Orthorhombic Ni3Au2AgGa2 from first principles

Ni3Au2AgGa2 was modelled from Ni3Au2AgSn2 (Amm2; itself made from Ni3Sn by substitution) by replacing Sn by Ga.

We optimised the atoms and lattice with plane-wave r2SCAN in VASP, keeping the symmetry. For comparison we relaxed it with PBEsol (VASP) and the machine-learned potential PET-OMat-S.

Computing times, on virtual CPUs of a shared Intel Xeon server
Method | k-points | One run
r2SCAN (VASP) | 8×7×7 | 2.7 min on 6 CPUs
PBEsol (VASP) | 8×7×7 | 3 min on 2 CPUs
OFR2 (VASP) | 8×7×7 | 2.3 min on 4 CPUs
PET-OMat-S | n/a | under 1 s on 1 CPU
One run is the wall time to compute the 8-atom cell from scratch, at fixed geometry with those k-points, plus any analysis of its bands, orbitals and charges, which differs between methods.

A machine-learned potential finds that this structure, once disturbed, distorts and gains at least 50 meV per atom. The properties listed below are for a state with no moment on Ni. The density of states is a broadened average over interpolated bands, and can be 20% or more from the value at the Fermi level itself.

The crystal is orthorhombic (Amm2). Its primitive cell in extended XYZ format, in Å:
8
Lattice="4.2311 0 0 0 2.8046 4.7666 0 -2.8046 4.7666" pbc="T T T"
Ni 2.116 0 1.704
Ni 2.116 -1.261 3.898
Ni 2.116 1.261 3.898
Ag 0 0 7.984
Ga 2.116 0 6.333
Ga 0 0 3.189
Au 0 -1.425 5.563
Au 0 1.425 5.563

Formation energy (eV/atom): r2SCAN gives −0.027, PBEsol gives −0.088, PET-OMat-S gives −0.061
Volume per atom (Å³): r2SCAN gives 14.14, PBEsol gives 13.85, PET-OMat-S gives 14.57
Density of states at E_F (states/eV per atom): r2SCAN gives 0.54, PBEsol gives 0.55

It has no band gap in r2SCAN, and the states at the Fermi level are mainly Ni d.

At 0 K, PET-OMat-S finds a vibration that is very soft or unstable.